Computed properties of EuIn2SiGe (I4mm)

The starting structure is that of EuZn2Ge2 (I4/mmm), with half of the Ge replaced by Si and Zn replaced by In in one ordered arrangement.

The geometry is from PBEsol (VASP, 520 eV cutoff) under symmetry constraints. Single-point runs followed with r2SCAN (VASP). Values from the machine-learned potential SevenNet-0 follow a separate relaxation.

Computing times, on virtual CPUs of a shared server
Method | k-points | Work | Runs | Total CPU time
PBEsol (VASP) | 8×8×8 | 5 cells of 5 atoms, relaxed | 39 | 78 min
r2SCAN (VASP) | 8×8×8 | 5 cells of 5 atoms, fixed geometry | 14 | 68 min
SevenNet-0 | n/a | 5 cells of 5 atoms, relaxed, some with phonons and elastic constants | 153 | 0.5 min
This crystal was computed as one of a series. A total includes any relaxation, mostly from another method's geometry, and further runs for band edges, spin states, other properties or references, whose cells and meshes can differ.

A machine-learned potential finds that this structure, once disturbed, distorts and gains at least 44 meV per atom. The density of states is a broadened average over interpolated bands, and can be 20% or more from the value at the Fermi level itself. The orbitals' densities at the program's own Fermi level add up to more than the PBEsol density of states. Two such values in three are over 10% too low, and some by half. PBEsol: Without U the 4f levels lie too near the Fermi level. r2SCAN: Without U the 4f levels lie too near the Fermi level. The spins were started parallel, and another order may lie lower.

Formation energy (eV/atom): PBEsol gives −0.221, SevenNet-0 gives −0.224
Spin moment per atom (μB): PBEsol gives 1.38, r2SCAN gives 1.40
Volume per atom (Å³): PBEsol gives 23.26, SevenNet-0 gives 25.07
Density of states at E_F (states/eV per atom): PBEsol gives 0.60, r2SCAN gives 0.50

It has no band gap in PBEsol.

At 0 K, SevenNet-0 finds a vibration that is very soft or unstable.

The crystal is tetragonal (I4mm). Its primitive cell in POSCAR format:
EuIn2SiGe
1.0
0 -4.3246 0
-4.3246 0 0
2.1623 -2.1623 -6.2187
Si Ge In Eu
1 1 2 1
Direct
0.597 0.403 0.8061
0.4048 0.5952 0.1904
0.2466 0.2534 0.5067
0.7466 0.7534 0.5067
0.0049 0.9951 0.9901